Relaxed structures: C10H4Cl2N2S

Hydrostatic pressure was applied to C10H4Cl2N2S. The atoms and the lattice relaxed at each pressure.

C10H4Cl2N2S (P-1), relaxed in HSE06+D3 (VASP):
{"group": "P-1", "cell": {"a": 6.987, "b": 8.7, "c": 9.482, "alpha": 67.76, "beta": 82.89, "gamma": 69.52}, "sites": [["C", "2i", 0.184, 0.6673, 0.9645], ["C", "2i", 0.1932, 0.4876, 0.2534], ["C", "2i", 0.2183, 0.7442, 0.6848], ["C", "2i", 0.22, 0.5109, 0.1], ["C", "2i", 0.2407, 0.6096, 0.8317], ["C", "2i", 0.2411, 0.3174, 0.3587], ["C", "2i", 0.2941, 0.3655, 0.0523], ["C", "2i", 0.3051, 0.4298, 0.8878], ["C", "2i", 0.3142, 0.173, 0.3116], ["C", "2i", 0.3416, 0.195, 0.1588], ["Cl", "2i", 0.2839, 0.6883, 0.5255], ["Cl", "2i", 0.3879, 0.2897, 0.7916], ["H", "2i", 0.1358, 0.5999, 0.2889], ["H", "2i", 0.2214, 0.2954, 0.4791], ["H", "2i", 0.3471, 0.0419, 0.3968], ["H", "2i", 0.397, 0.0829, 0.1228], ["N", "2i", 0.1141, 0.828, 0.9585], ["N", "2i", 0.1526, 0.9097, 0.6616], ["S", "2i", 0.0821, 0.9877, 0.7963]]}

C10H4Cl2N2S (P-1), relaxed in rVV10 (our DFT code):
{"group": "P-1", "cell": {"a": 6.737, "b": 8.558, "c": 9.367, "alpha": 68.32, "beta": 83.41, "gamma": 70.1}, "sites": [["C", "2i", 0.1817, 0.6702, 0.9666], ["C", "2i", 0.1929, 0.4865, 0.259], ["C", "2i", 0.2153, 0.7485, 0.6824], ["C", "2i", 0.2198, 0.511, 0.1028], ["C", "2i", 0.2388, 0.6127, 0.8302], ["C", "2i", 0.2425, 0.3129, 0.3647], ["C", "2i", 0.296, 0.363, 0.0527], ["C", "2i", 0.3058, 0.4291, 0.8865], ["C", "2i", 0.3176, 0.1662, 0.3153], ["C", "2i", 0.3454, 0.1892, 0.1596], ["Cl", "2i", 0.2848, 0.6883, 0.5183], ["Cl", "2i", 0.3915, 0.2858, 0.7861], ["H", "2i", 0.1339, 0.6002, 0.2966], ["H", "2i", 0.2225, 0.29, 0.4871], ["H", "2i", 0.3509, 0.0328, 0.4009], ["H", "2i", 0.402, 0.0756, 0.1217], ["N", "2i", 0.1084, 0.8335, 0.9639], ["N", "2i", 0.1481, 0.9183, 0.6562], ["S", "2i", 0.0728, 0.9989, 0.7966]]}

C10H4Cl2N2S (P-1), relaxed in r2SCAN+D3(BJ) (our DFT code):
{"group": "P-1", "cell": {"a": 6.727, "b": 8.617, "c": 9.446, "alpha": 67.74, "beta": 82.78, "gamma": 69.82}, "sites": [["C", "2i", 0.1815, 0.6699, 0.965], ["C", "2i", 0.1929, 0.4874, 0.255], ["C", "2i", 0.2154, 0.748, 0.6839], ["C", "2i", 0.2194, 0.512, 0.1005], ["C", "2i", 0.239, 0.6129, 0.8306], ["C", "2i", 0.2424, 0.3153, 0.3602], ["C", "2i", 0.2957, 0.3652, 0.0518], ["C", "2i", 0.3061, 0.4307, 0.8871], ["C", "2i", 0.3172, 0.17, 0.3122], ["C", "2i", 0.3449, 0.1928, 0.1584], ["Cl", "2i", 0.2839, 0.6898, 0.5225], ["Cl", "2i", 0.3926, 0.2888, 0.7896], ["H", "2i", 0.1344, 0.6001, 0.2914], ["H", "2i", 0.2228, 0.2923, 0.4813], ["H", "2i", 0.3507, 0.0376, 0.3974], ["H", "2i", 0.4015, 0.0805, 0.1215], ["N", "2i", 0.1089, 0.8319, 0.9606], ["N", "2i", 0.1476, 0.9159, 0.6583], ["S", "2i", 0.0744, 0.9942, 0.7959]]}

C10H4Cl2N2S (P-1), at 1.5 GPa, relaxed in HSE06+D3 (VASP):
{"group": "P-1", "cell": {"a": 6.61, "b": 8.443, "c": 9.21, "alpha": 68.38, "beta": 83.29, "gamma": 69.65}, "sites": [["C", "2i", 0.1807, 0.6697, 0.9677], ["C", "2i", 0.1914, 0.4857, 0.2632], ["C", "2i", 0.2144, 0.7474, 0.6815], ["C", "2i", 0.2192, 0.5098, 0.1058], ["C", "2i", 0.239, 0.6103, 0.8312], ["C", "2i", 0.2428, 0.3113, 0.3697], ["C", "2i", 0.2968, 0.3606, 0.0557], ["C", "2i", 0.307, 0.4261, 0.8874], ["C", "2i", 0.32, 0.1633, 0.32], ["C", "2i", 0.3476, 0.1858, 0.1633], ["Cl", "2i", 0.2823, 0.6882, 0.5185], ["Cl", "2i", 0.3929, 0.2825, 0.7878], ["H", "2i", 0.13, 0.6007, 0.3008], ["H", "2i", 0.2225, 0.2886, 0.4932], ["H", "2i", 0.3549, 0.0289, 0.4064], ["H", "2i", 0.4051, 0.0713, 0.1249], ["N", "2i", 0.1075, 0.8347, 0.9624], ["N", "2i", 0.1459, 0.9172, 0.6585], ["S", "2i", 0.072, 0.9981, 0.7968]]}

C10H4Cl2N2S (P-1), at 1.5 GPa, relaxed in rVV10 (our DFT code):
{"group": "P-1", "cell": {"a": 6.464, "b": 8.4, "c": 9.182, "alpha": 68.52, "beta": 83.91, "gamma": 70.07}, "sites": [["C", "2i", 0.1798, 0.6706, 0.9695], ["C", "2i", 0.1923, 0.4826, 0.2669], ["C", "2i", 0.2119, 0.7505, 0.6805], ["C", "2i", 0.2199, 0.5085, 0.1078], ["C", "2i", 0.2376, 0.6127, 0.8306], ["C", "2i", 0.2453, 0.3055, 0.3736], ["C", "2i", 0.2988, 0.3583, 0.056], ["C", "2i", 0.3075, 0.426, 0.8871], ["C", "2i", 0.3239, 0.1568, 0.3224], ["C", "2i", 0.3512, 0.1811, 0.1638], ["Cl", "2i", 0.2823, 0.6879, 0.5144], ["Cl", "2i", 0.3957, 0.2809, 0.7846], ["H", "2i", 0.1296, 0.5978, 0.3058], ["H", "2i", 0.2249, 0.2814, 0.4983], ["H", "2i", 0.3594, 0.0208, 0.4088], ["H", "2i", 0.4095, 0.0665, 0.124], ["N", "2i", 0.1044, 0.8368, 0.9669], ["N", "2i", 0.1428, 0.9233, 0.654], ["S", "2i", 0.0655, 0.0056, 0.7968]]}

C10H4Cl2N2S (P-1), at 1.5 GPa, relaxed in r2SCAN+D3(BJ) (our DFT code):
{"group": "P-1", "cell": {"a": 6.426, "b": 8.396, "c": 9.234, "alpha": 68.01, "beta": 82.94, "gamma": 70.1}, "sites": [["C", "2i", 0.1787, 0.6716, 0.9674], ["C", "2i", 0.1929, 0.4847, 0.2632], ["C", "2i", 0.2104, 0.7509, 0.6807], ["C", "2i", 0.2196, 0.5104, 0.1054], ["C", "2i", 0.2368, 0.6134, 0.83], ["C", "2i", 0.2469, 0.3085, 0.3697], ["C", "2i", 0.2992, 0.3606, 0.0549], ["C", "2i", 0.3076, 0.4275, 0.887], ["C", "2i", 0.3259, 0.1602, 0.3196], ["C", "2i", 0.3527, 0.1842, 0.1625], ["Cl", "2i", 0.2804, 0.6896, 0.5169], ["Cl", "2i", 0.3964, 0.2827, 0.787], ["H", "2i", 0.1302, 0.5995, 0.3012], ["H", "2i", 0.2272, 0.2845, 0.4934], ["H", "2i", 0.3625, 0.0248, 0.4059], ["H", "2i", 0.4117, 0.0701, 0.1235], ["N", "2i", 0.1033, 0.8372, 0.9632], ["N", "2i", 0.1403, 0.9226, 0.655], ["S", "2i", 0.0652, 0.0031, 0.7954]]}

C10H4Cl2N2S (P-1), at 3 GPa, relaxed in HSE06+D3 (VASP):
{"group": "P-1", "cell": {"a": 6.395, "b": 8.316, "c": 9.072, "alpha": 68.54, "beta": 83.52, "gamma": 69.68}, "sites": [["C", "2i", 0.1785, 0.6709, 0.9699], ["C", "2i", 0.1893, 0.4839, 0.2691], ["C", "2i", 0.2124, 0.7495, 0.68], ["C", "2i", 0.2182, 0.5089, 0.1095], ["C", "2i", 0.2381, 0.6109, 0.8314], ["C", "2i", 0.2432, 0.3069, 0.3764], ["C", "2i", 0.2986, 0.3579, 0.0581], ["C", "2i", 0.3086, 0.4243, 0.8879], ["C", "2i", 0.3235, 0.1572, 0.3253], ["C", "2i", 0.3516, 0.1806, 0.1664], ["Cl", "2i", 0.2824, 0.6883, 0.5156], ["Cl", "2i", 0.3971, 0.2792, 0.7867], ["H", "2i", 0.1248, 0.6001, 0.3078], ["H", "2i", 0.2223, 0.2834, 0.5016], ["H", "2i", 0.3598, 0.0209, 0.4123], ["H", "2i", 0.4109, 0.0651, 0.1265], ["N", "2i", 0.1032, 0.8381, 0.9646], ["N", "2i", 0.1421, 0.9216, 0.657], ["S", "2i", 0.066, 0.0039, 0.7971]]}

C10H4Cl2N2S (P-1), at 3 GPa, relaxed in rVV10 (our DFT code):
{"group": "P-1", "cell": {"a": 6.286, "b": 8.295, "c": 9.08, "alpha": 68.56, "beta": 83.92, "gamma": 70.2}, "sites": [["C", "2i", 0.1783, 0.6714, 0.9709], ["C", "2i", 0.1916, 0.4808, 0.2713], ["C", "2i", 0.2095, 0.7522, 0.6791], ["C", "2i", 0.2197, 0.5077, 0.1105], ["C", "2i", 0.2365, 0.6132, 0.8305], ["C", "2i", 0.2471, 0.3016, 0.3785], ["C", "2i", 0.3005, 0.3562, 0.0577], ["C", "2i", 0.3083, 0.4247, 0.8873], ["C", "2i", 0.3282, 0.1517, 0.3261], ["C", "2i", 0.3551, 0.177, 0.1659], ["Cl", "2i", 0.2813, 0.6875, 0.5122], ["Cl", "2i", 0.3974, 0.2784, 0.7837], ["H", "2i", 0.126, 0.5969, 0.3112], ["H", "2i", 0.2264, 0.2766, 0.5047], ["H", "2i", 0.3653, 0.014, 0.413], ["H", "2i", 0.4144, 0.0618, 0.1247], ["N", "2i", 0.1017, 0.8394, 0.9683], ["N", "2i", 0.1391, 0.9268, 0.6524], ["S", "2i", 0.0606, 0.0102, 0.7965]]}

C10H4Cl2N2S (P-1), at 3 GPa, relaxed in r2SCAN+D3(BJ) (our DFT code):
{"group": "P-1", "cell": {"a": 6.25, "b": 8.291, "c": 9.099, "alpha": 68.16, "beta": 83.24, "gamma": 70.03}, "sites": [["C", "2i", 0.1773, 0.6721, 0.9699], ["C", "2i", 0.1913, 0.4822, 0.2695], ["C", "2i", 0.209, 0.7522, 0.6797], ["C", "2i", 0.219, 0.509, 0.1094], ["C", "2i", 0.2363, 0.6135, 0.8306], ["C", "2i", 0.2471, 0.3036, 0.3766], ["C", "2i", 0.3004, 0.3577, 0.0577], ["C", "2i", 0.3087, 0.4255, 0.888], ["C", "2i", 0.3284, 0.154, 0.3251], ["C", "2i", 0.3555, 0.179, 0.1659], ["Cl", "2i", 0.2806, 0.6888, 0.5146], ["Cl", "2i", 0.3992, 0.2794, 0.7866], ["H", "2i", 0.1258, 0.598, 0.3086], ["H", "2i", 0.2268, 0.2787, 0.5021], ["H", "2i", 0.3659, 0.0167, 0.412], ["H", "2i", 0.4154, 0.0643, 0.1253], ["N", "2i", 0.1006, 0.8398, 0.9656], ["N", "2i", 0.1375, 0.926, 0.6537], ["S", "2i", 0.0606, 0.0079, 0.7957]]}

C10H4Cl2N2S (P-1), at 6 GPa, relaxed in HSE06+D3 (VASP):
{"group": "P-1", "cell": {"a": 6.106, "b": 8.14, "c": 8.911, "alpha": 68.75, "beta": 83.73, "gamma": 70.0}, "sites": [["C", "2i", 0.1762, 0.6726, 0.9713], ["C", "2i", 0.1888, 0.4806, 0.2747], ["C", "2i", 0.2084, 0.7532, 0.6773], ["C", "2i", 0.2181, 0.5077, 0.1124], ["C", "2i", 0.2365, 0.6126, 0.8303], ["C", "2i", 0.2468, 0.2998, 0.382], ["C", "2i", 0.3014, 0.355, 0.0588], ["C", "2i", 0.3101, 0.4231, 0.8864], ["C", "2i", 0.3308, 0.1485, 0.3284], ["C", "2i", 0.3581, 0.174, 0.1669], ["Cl", "2i", 0.2803, 0.6887, 0.5117], ["Cl", "2i", 0.4008, 0.2765, 0.783], ["H", "2i", 0.12, 0.5977, 0.3156], ["H", "2i", 0.2257, 0.2746, 0.5095], ["H", "2i", 0.3697, 0.0095, 0.4156], ["H", "2i", 0.4192, 0.0582, 0.1242], ["N", "2i", 0.0989, 0.8426, 0.9665], ["N", "2i", 0.1358, 0.9282, 0.6544], ["S", "2i", 0.0579, 0.0117, 0.7969]]}

C10H4Cl2N2S (P-1), at 6 GPa, relaxed in rVV10 (our DFT code):
{"group": "P-1", "cell": {"a": 6.048, "b": 8.152, "c": 8.934, "alpha": 68.76, "beta": 84.25, "gamma": 70.39}, "sites": [["C", "2i", 0.1773, 0.6723, 0.9727], ["C", "2i", 0.1911, 0.4773, 0.2768], ["C", "2i", 0.2069, 0.7547, 0.6773], ["C", "2i", 0.22, 0.5062, 0.1135], ["C", "2i", 0.2356, 0.6142, 0.8302], ["C", "2i", 0.2498, 0.2949, 0.3839], ["C", "2i", 0.3026, 0.3534, 0.0588], ["C", "2i", 0.3094, 0.4233, 0.8866], ["C", "2i", 0.3334, 0.1438, 0.3291], ["C", "2i", 0.3594, 0.1711, 0.1665], ["Cl", "2i", 0.2802, 0.6867, 0.5098], ["Cl", "2i", 0.3997, 0.276, 0.7811], ["H", "2i", 0.1212, 0.594, 0.3186], ["H", "2i", 0.2287, 0.2681, 0.512], ["H", "2i", 0.3721, 0.0037, 0.416], ["H", "2i", 0.4193, 0.0559, 0.1225], ["N", "2i", 0.0992, 0.8426, 0.9704], ["N", "2i", 0.1354, 0.9318, 0.6505], ["S", "2i", 0.0547, 0.0164, 0.7966]]}

C10H4Cl2N2S (P-1), at 6 GPa, relaxed in r2SCAN+D3(BJ) (our DFT code):
{"group": "P-1", "cell": {"a": 6.005, "b": 8.126, "c": 8.947, "alpha": 68.34, "beta": 83.36, "gamma": 70.38}, "sites": [["C", "2i", 0.1756, 0.6734, 0.9713], ["C", "2i", 0.1918, 0.4788, 0.275], ["C", "2i", 0.205, 0.7551, 0.6773], ["C", "2i", 0.2196, 0.5076, 0.1123], ["C", "2i", 0.2344, 0.6149, 0.8297], ["C", "2i", 0.2516, 0.2967, 0.382], ["C", "2i", 0.3031, 0.3548, 0.0584], ["C", "2i", 0.3095, 0.4241, 0.8866], ["C", "2i", 0.3359, 0.1457, 0.3279], ["C", "2i", 0.3615, 0.1728, 0.1662], ["Cl", "2i", 0.2783, 0.6882, 0.5113], ["Cl", "2i", 0.4007, 0.2767, 0.7833], ["H", "2i", 0.1221, 0.5952, 0.3161], ["H", "2i", 0.2314, 0.2699, 0.5095], ["H", "2i", 0.376, 0.0058, 0.4148], ["H", "2i", 0.4226, 0.058, 0.1227], ["N", "2i", 0.0972, 0.8436, 0.9675], ["N", "2i", 0.1322, 0.9317, 0.6511], ["S", "2i", 0.0536, 0.0147, 0.7955]]}
